Relaxed structures: NdCuGa3

In NdCuGa3, every Ga atom was replaced by In or Sn. Each began in the structure of NdCuGa3, and the atoms and the lattice relaxed within its symmetry.

NdCuGa3 (I4mm), spin-polarized, relaxed in PBEsol (VASP):
{"group": "I4mm", "cell": {"a": 4.175, "c": 10.357}, "sites": [["Cu", "2a", 0, 0, 0.6229], ["Ga", "2a", 0, 0, 0.3953], ["Ga", "4b", 0, 0.5, 0.2416], ["Nd", "2a", 0, 0, 0.9923]]}

NdCuGa3 (I4mm), spin-polarized, relaxed in LDA+U (our DFT code):
{"group": "I4mm", "cell": {"a": 4.125, "c": 10.196}, "sites": [["Cu", "2a", 0, 0, 0.6247], ["Ga", "2a", 0, 0, 0.3969], ["Ga", "4b", 0, 0.5, 0.2411], ["Nd", "2a", 0, 0, 0.9899]]}

NdCuGa3 (I4mm), spin-polarized, relaxed in rMS-RPBEl (VASP):
{"group": "I4mm", "cell": {"a": 4.257, "c": 10.306}, "sites": [["Cu", "2a", 0, 0, 0.6264], ["Ga", "2a", 0, 0, 0.3963], ["Ga", "4b", 0, 0.5, 0.2402], ["Nd", "2a", 0, 0, 0.9905]]}

NdCuGa3 (I4mm), spin-polarized, relaxed in r2SCAN (our DFT code):
{"group": "I4mm", "cell": {"a": 4.206, "c": 10.425}, "sites": [["Cu", "2a", 0, 0, 0.6233], ["Ga", "2a", 0, 0, 0.395], ["Ga", "4b", 0, 0.5, 0.2416], ["Nd", "2a", 0, 0, 0.9921]]}

NdCuGa3 (I4mm), spin-polarized, relaxed in HSE06 (our DFT code):
{"group": "I4mm", "cell": {"a": 4.195, "c": 10.549}, "sites": [["Cu", "2a", 0, 0, 0.6218], ["Ga", "2a", 0, 0, 0.3957], ["Ga", "4b", 0, 0.5, 0.2421], ["Nd", "2a", 0, 0, 0.992]]}

NdCuGa3 (I4mm), spin-polarized, relaxed in HSE12 (our DFT code):
{"group": "I4mm", "cell": {"a": 4.183, "c": 10.581}, "sites": [["Cu", "2a", 0, 0, 0.6211], ["Ga", "2a", 0, 0, 0.3956], ["Ga", "4b", 0, 0.5, 0.2424], ["Nd", "2a", 0, 0, 0.9923]]}

NdCuIn3 (I4mm), spin-polarized, relaxed in LDA+U (our DFT code):
{"group": "I4mm", "cell": {"a": 4.386, "c": 11.351}, "sites": [["Cu", "2a", 0, 0, 0.6196], ["In", "2a", 0, 0, 0.405], ["In", "4b", 0, 0.5, 0.2358], ["Nd", "2a", 0, 0, 0.9975]]}

NdCuIn3 (I4mm), spin-polarized, relaxed in r2SCAN (VASP):
{"group": "I4mm", "cell": {"a": 4.523, "c": 11.573}, "sites": [["Cu", "2a", 0, 0, 0.6199], ["In", "2a", 0, 0, 0.4034], ["In", "4b", 0, 0.5, 0.2359], ["Nd", "2a", 0, 0, 0.9985]]}

NdCuIn3 (I4mm), spin-polarized, relaxed in HSE06 (our DFT code):
{"group": "I4mm", "cell": {"a": 4.465, "c": 11.744}, "sites": [["Cu", "2a", 0, 0, 0.6162], ["In", "2a", 0, 0, 0.4035], ["In", "4b", 0, 0.5, 0.2368], ["Nd", "2a", 0, 0, 0.0005]]}

NdCuIn3 (I4mm), spin-polarized, relaxed in HSE12 (our DFT code):
{"group": "I4mm", "cell": {"a": 4.455, "c": 11.755}, "sites": [["Cu", "2a", 0, 0, 0.6157], ["In", "2a", 0, 0, 0.4033], ["In", "4b", 0, 0.5, 0.237], ["Nd", "2a", 0, 0, 0.0007]]}

NdCuSn3 (I4mm), spin-polarized, not the ground state, unstable to distortion according to a learned potential, relaxed in rMS-RPBEl (VASP):
{"group": "I4mm", "cell": {"a": 4.874, "c": 10.48}, "sites": [["Cu", "2a", 0, 0, 0.643], ["Nd", "2a", 0, 0, 0.979], ["Sn", "2a", 0, 0, 0.4034], ["Sn", "4b", 0, 0.5, 0.2341]]}

NdCuSn3 (I4mm), spin-polarized, not the ground state, unstable to distortion according to a learned potential, relaxed in r2SCAN (VASP):
{"group": "I4mm", "cell": {"a": 4.91, "c": 10.368}, "sites": [["Cu", "2a", 0, 0, 0.645], ["Nd", "2a", 0, 0, 0.9786], ["Sn", "2a", 0, 0, 0.4019], ["Sn", "4b", 0, 0.5, 0.2341]]}

NdCuSn3 (I4mm), spin-polarized, not the ground state, unstable to distortion according to a learned potential, relaxed in HSE06 (our DFT code):
{"group": "I4mm", "cell": {"a": 4.956, "c": 10.097}, "sites": [["Cu", "2a", 0, 0, 0.6471], ["Nd", "2a", 0, 0, 0.9816], ["Sn", "2a", 0, 0, 0.3975], ["Sn", "4b", 0, 0.5, 0.2337]]}

NdCuSn3 (I4mm), spin-polarized, not the ground state, unstable to distortion according to a learned potential, relaxed in HSE12 (our DFT code):
{"group": "I4mm", "cell": {"a": 4.955, "c": 10.057}, "sites": [["Cu", "2a", 0, 0, 0.6465], ["Nd", "2a", 0, 0, 0.9828], ["Sn", "2a", 0, 0, 0.3963], ["Sn", "4b", 0, 0.5, 0.2341]]}
